Relaxed structures: Tl2ClBr

In Tl2ClBr, every Tl atom was replaced by K or In. Each began in the structure of Tl2ClBr, and the atoms and the lattice relaxed within its symmetry.

K2ClBr (R-3m), relaxed in PBEsol (VASP):
{"group": "R-3m", "cell": {"a": 4.521, "c": 22.21}, "sites": [["Br", "3a", 0, 0, 0], ["Cl", "3b", 0, 0, 0.5], ["K", "6c", 0, 0, 0.246]]}

K2ClBr (R-3m), held on the lattice of Tl2ClBr, relaxed in PBEsol (VASP):
{"group": "R-3m", "cell": {"a": 4.559, "c": 22.284}, "sites": [["Br", "3a", 0, 0, 0], ["Cl", "3b", 0, 0, 0.5], ["K", "6c", 0, 0, 0.2461]]}
